Relaxed structures: KLi2As

Films of KLi2As were cut with (10-10) or (11-20) faces. Each has the bulk's composition, and bare surfaces. Indices refer to the conventional cell of the ordered crystal (R-3m). The in-plane lattice was held at the bulk's, and all atoms relaxed.

KLi2As (R-3m), relaxed in HSE06:
{"group": "R-3m", "cell": {"a": 4.42, "c": 16.816}, "sites": [["As", "3b", 0, 0, 0.5], ["K", "3a", 0, 0, 0], ["Li", "6c", 0, 0, 0.187]]}

The (11-20) surface of KLi2As (R-3m), 11.0 Å film, relaxed in HSE06:
20
Lattice="7.5783 -0.0416 0 -2.3952 5.6721 0 0 0 21.8112" pbc="T T F"
K 2.592 2.815 6.438
Li 5.224 0.736 6.617
As -1.198 2.836 6.564
Li -0.041 4.895 6.617
As 3.789 -0.021 8.607
K 0 0 8.719
Li 5.25 2.165 8.721
Li -0.067 3.466 8.721
Li 4.925 0.699 10.906
As -1.198 2.836 10.906
K 2.592 2.815 10.906
Li 0.258 4.932 10.906
K 0 0 13.092
Li 5.25 2.165 13.09
Li -0.067 3.466 13.09
As 3.789 -0.021 13.204
Li 5.224 0.736 15.194
As -1.198 2.836 15.247
Li -0.041 4.895 15.194
K 2.592 2.815 15.373

The (11-20) surface of KLi2As (R-3m), 11.0 Å film, relaxed in PBEsol:
20
Lattice="7.5114 -0.0002 0 -2.3433 5.6143 0 0 0 21.8112" pbc="T T F"
K 2.584 2.807 6.458
Li 5.21 0.725 6.612
As -1.172 2.807 6.582
Li -0.042 4.889 6.612
As 3.756 0 8.614
Li 5.193 2.186 8.726
Li -0.025 3.428 8.726
K 0 0 8.754
Li 4.898 0.704 10.906
As -1.172 2.807 10.906
K 2.584 2.807 10.906
Li 0.27 4.91 10.906
K 0 0 13.057
Li 5.193 2.186 13.085
Li -0.025 3.428 13.085
As 3.756 0 13.197
Li 5.21 0.725 15.199
As -1.172 2.807 15.229
Li -0.042 4.889 15.199
K 2.584 2.807 15.354

The (11-20) surface of KLi2As (R-3m), 11.0 Å film, relaxed in r2SCAN:
20
Lattice="7.5655 -0.0159 0 -2.3719 5.6577 0 0 0 21.8112" pbc="T T F"
K 2.597 2.821 6.419
Li 5.234 0.741 6.603
As -1.186 2.829 6.569
Li -0.04 4.901 6.603
As 3.783 -0.008 8.603
K 0 0 8.73
Li 5.238 2.184 8.717
Li -0.044 3.458 8.717
Li 4.923 0.709 10.906
As -1.186 2.829 10.906
K 2.597 2.821 10.906
Li 0.27 4.933 10.906
K 0 0 13.081
Li 5.238 2.184 13.094
Li -0.044 3.458 13.094
As 3.783 -0.008 13.208
Li 5.234 0.741 15.208
As -1.186 2.829 15.242
Li -0.04 4.901 15.208
K 2.597 2.821 15.393
